Relaxed structures: InAlPSb

In InAlPSb, one Al atom in 6 (site 3 of 3) was replaced by Si or Fe. All runs used one cell of 24 atoms, in which the atoms and the lattice relaxed.

InAlPSb (P1), relaxed in PBE (VASP):
24
Lattice="0.0005 -8.5069 0.0003 2.5154 -4.2534 -7.0488 8.6555 -2.1274 6.9967" pbc="T T T"
In 2.612 -8.508 -6.879
In 2.612 -4.255 -6.88
Sb 3.685 -10.632 -2.788
Sb 3.685 -6.379 -2.788
In 8.105 -12.76 -2.246
In 8.105 -8.506 -2.246
In 4.178 -8.506 -0.996
In 4.178 -4.252 -0.997
P 6.675 -8.507 -0.11
P 6.675 -4.254 -0.11
P 2.526 -8.507 1.02
P 2.526 -4.254 1.02
Al 7.191 -10.634 1.066
Al 7.19 -6.381 1.065
P 9.437 -10.635 2
P 9.436 -6.381 2
Al 2.854 -6.381 2.178
Al 2.854 -2.127 2.178
Sb 5.345 -6.38 3.026
Sb 5.344 -2.126 3.026
Al 9.811 -12.761 3.237
Al 9.811 -8.508 3.237
Sb 8.31 -8.509 5.443
Sb 8.309 -4.255 5.443

Si substituting for Al (site 3 of 3) in InAlPSb (P1), 1 in 6, relaxed in PBE (VASP):
24
Lattice="-0.002 -8.5691 0.0003 2.5147 -4.2837 -7.023 8.6142 -2.1406 6.956" pbc="T T T"
In 2.582 -4.284 -6.857
In 2.615 -8.57 -6.84
Sb 3.708 -10.721 -2.788
Sb 3.643 -6.412 -2.803
In 8.085 -12.884 -2.231
In 8.1 -8.533 -2.236
In 4.155 -8.548 -1.009
In 4.177 -4.301 -0.997
P 6.671 -8.529 -0.069
P 6.674 -4.322 -0.061
Al 7.171 -10.709 1.038
P 2.5 -8.57 1.011
Si 7.133 -6.426 1.034
P 2.529 -4.283 1.015
P 9.398 -10.713 1.986
P 9.306 -6.425 1.968
Al 2.854 -6.43 2.13
Al 2.828 -2.139 2.16
Sb 5.361 -6.428 3.007
Sb 5.321 -2.138 2.995
Al 9.762 -12.84 3.192
Al 9.724 -8.581 3.187
Sb 8.28 -8.56 5.421
Sb 8.302 -4.292 5.416

Fe substituting for Al (site 3 of 3) in InAlPSb (P1), 1 in 6, spin-polarized, relaxed in PBE (VASP):
24
Lattice="0.0009 -8.2413 0.0004 2.5039 -4.1205 -7.147 8.6938 -2.0615 7.1225" pbc="T T T"
In 2.599 -8.243 -6.959
In 2.596 -4.121 -6.908
Sb 3.667 -10.297 -2.86
Sb 3.674 -6.186 -2.822
In 8.058 -12.284 -2.19
In 8.069 -8.318 -2.191
In 4.243 -8.265 -0.938
In 4.227 -4.098 -0.94
P 6.689 -8.213 -0.044
P 6.676 -4.146 -0.043
P 2.541 -8.244 1.028
Fe 7.262 -6.18 1.04
P 2.525 -4.12 1.034
Al 7.182 -10.3 1.085
P 9.449 -10.301 2.024
P 9.42 -6.188 2.009
Al 2.915 -6.183 2.249
Al 2.884 -2.06 2.25
Sb 5.471 -6.18 2.938
Sb 5.377 -2.061 3.12
Al 9.83 -12.387 3.265
Al 9.838 -8.221 3.28
Sb 8.311 -8.26 5.49
Sb 8.321 -4.106 5.488
